Relaxed structures: Ti4Ir2Co4NiPtAl4

A uniaxial stress strained Ti4Ir2Co4NiPtAl4 along [001]. Positive strain is tensile. The atoms and the rest of the lattice relaxed, so that the only stress is the imposed one.

Ti4Ir2Co4NiPtAl4 (I-42m), -2% uniaxial strain along [001], spin-polarized, relaxed in r2SCAN (VASP):
{"group": "I-42m", "cell": {"a": 6.029, "c": 11.7}, "sites": [["Al", "8i", 0.2451, 0.2451, 0.1241], ["Co", "4c", 0, 0.5, 0], ["Co", "4e", 0, 0, 0.252], ["Ir", "4d", 0, 0.5, 0.25], ["Ni", "2a", 0, 0, 0], ["Pt", "2b", 0, 0, 0.5], ["Ti", "8i", 0.2444, 0.2444, 0.875]]}

Ti4Ir2Co4NiPtAl4 (I-42m), -2% uniaxial strain along [001], spin-polarized, relaxed in PBEsol (VASP):
{"group": "I-42m", "cell": {"a": 6.006, "c": 11.486}, "sites": [["Al", "8i", 0.244, 0.244, 0.1234], ["Co", "4c", 0, 0.5, 0], ["Co", "4e", 0, 0, 0.2528], ["Ir", "4d", 0, 0.5, 0.25], ["Ni", "2a", 0, 0, 0], ["Pt", "2b", 0, 0, 0.5], ["Ti", "8i", 0.2431, 0.2431, 0.8771]]}

Ti4Ir2Co4NiPtAl4 (I-42m), +1% uniaxial strain along [001], spin-polarized, relaxed in r2SCAN (VASP):
{"group": "I-42m", "cell": {"a": 5.968, "c": 12.058}, "sites": [["Al", "8i", 0.2454, 0.2454, 0.1239], ["Co", "4c", 0, 0.5, 0], ["Co", "4e", 0, 0, 0.2521], ["Ir", "4d", 0, 0.5, 0.25], ["Ni", "2a", 0, 0, 0], ["Pt", "2b", 0, 0, 0.5], ["Ti", "8i", 0.2447, 0.2447, 0.8746]]}

Ti4Ir2Co4NiPtAl4 (I-42m), +1% uniaxial strain along [001], spin-polarized, relaxed in PBEsol (VASP):
{"group": "I-42m", "cell": {"a": 5.925, "c": 11.838}, "sites": [["Al", "8i", 0.2438, 0.2438, 0.1232], ["Co", "4c", 0, 0.5, 0], ["Co", "4e", 0, 0, 0.2554], ["Ir", "4d", 0, 0.5, 0.25], ["Ni", "2a", 0, 0, 0], ["Pt", "2b", 0, 0, 0.5], ["Ti", "8i", 0.2422, 0.2422, 0.8763]]}

Ti4Ir2Co4NiPtAl4 (I-42m), +2% uniaxial strain along [001], spin-polarized, relaxed in r2SCAN (VASP):
{"group": "I-42m", "cell": {"a": 5.949, "c": 12.178}, "sites": [["Al", "8i", 0.2456, 0.2456, 0.1239], ["Co", "4c", 0, 0.5, 0], ["Co", "4e", 0, 0, 0.2521], ["Ir", "4d", 0, 0.5, 0.25], ["Ni", "2a", 0, 0, 0], ["Pt", "2b", 0, 0, 0.5], ["Ti", "8i", 0.2448, 0.2448, 0.8745]]}

Ti4Ir2Co4NiPtAl4 (I-42m), +2% uniaxial strain along [001], spin-polarized, relaxed in PBEsol (VASP):
{"group": "I-42m", "cell": {"a": 5.899, "c": 11.955}, "sites": [["Al", "8i", 0.2439, 0.2439, 0.1232], ["Co", "4c", 0, 0.5, 0], ["Co", "4e", 0, 0, 0.256], ["Ir", "4d", 0, 0.5, 0.25], ["Ni", "2a", 0, 0, 0], ["Pt", "2b", 0, 0, 0.5], ["Ti", "8i", 0.242, 0.242, 0.876]]}

Ti4Ir2Co4NiPtAl4 (I-42m), +2% uniaxial strain along [001], other dimensions held, spin-polarized, relaxed in r2SCAN (VASP):
{"group": "I-42m", "cell": {"a": 5.988, "c": 12.178}, "sites": [["Al", "8i", 0.2456, 0.2456, 0.1239], ["Co", "4c", 0, 0.5, 0], ["Co", "4e", 0, 0, 0.2519], ["Ir", "4d", 0, 0.5, 0.25], ["Ni", "2a", 0, 0, 0], ["Pt", "2b", 0, 0, 0.5], ["Ti", "8i", 0.245, 0.245, 0.8744]]}

Ti4Ir2Co4NiPtAl4 (I-42m), +2% uniaxial strain along [001], other dimensions held, spin-polarized, relaxed in PBEsol (VASP):
{"group": "I-42m", "cell": {"a": 5.952, "c": 11.955}, "sites": [["Al", "8i", 0.244, 0.244, 0.1232], ["Co", "4c", 0, 0.5, 0], ["Co", "4e", 0, 0, 0.2553], ["Ir", "4d", 0, 0.5, 0.25], ["Ni", "2a", 0, 0, 0], ["Pt", "2b", 0, 0, 0.5], ["Ti", "8i", 0.2424, 0.2424, 0.8758]]}
